Computed properties of In5GaP3Sb3 (Pm)

In5GaP3Sb3 was modelled from In5GaAs3Sb3 (Pm; itself made from InAs by substitution) by replacing As by P.

We optimised the atoms and lattice with plane-wave PBEsol in VASP, keeping the symmetry. For comparison we relaxed it with the machine-learned potential PET-MAD-S 1.6.

Computing times, on virtual CPUs of a shared server
Method | k-points | One run
PBEsol (VASP) | 3×6×2 | 4.4 min on 1 CPU
r2SCAN+rVV10 (VASP) | 3×6×2 | 5.5 min on 4 CPUs
HSE06 (VASP) | 2×3×1 | 5.2 min on 2 CPUs
PET-MAD-S 1.6 | n/a | under 1 s on 1 CPU
One run is the wall time to compute the 12-atom cell from scratch, at fixed geometry with those k-points, plus any analysis of its bands, orbitals and charges, which differs between methods.

The formation energy's elemental references include orthorhombic P.

The crystal is monoclinic, Pm (No. 6), with a = 7.536 Å, b = 4.314 Å, c = 10.638 Å, β = 90.1°. Its sites are Ga 1b (0.819, 1/2, 0.5913); P 1a (0.998, 0, 0.0043), 1a (0.681, 0, 0.6578), 1a (0.331, 0, 0.3333); In 1a (0.688, 0, 0.9012), 1a (0.353, 0, 0.5758), 1a (0.013, 0, 0.2468), 1b (0.149, 1/2, 0.9255), 1b (0.484, 1/2, 0.2571); Sb 1b (0.502, 1/2, 0.9966), 1b (0.153, 1/2, 0.6646), 1b (0.829, 1/2, 0.3456). In has 2 P at 2.57 to 2.62 and 2 Sb at 2.77 to 2.79 Å; Ga has 2 P at 2.50 and 2 Sb at 2.61 to 2.64 Å.

Method | Formation energy (eV/atom) | Volume per atom (Å³) | Bulk modulus (GPa)
PBEsol | −0.093 | 28.82 | n/a
PET-MAD-S 1.6 | −0.247 | 29.09 | 53

It has no band gap in PBEsol.

At 0 K, PET-MAD-S 1.6 finds no imaginary vibration in a supercell of 24 atoms.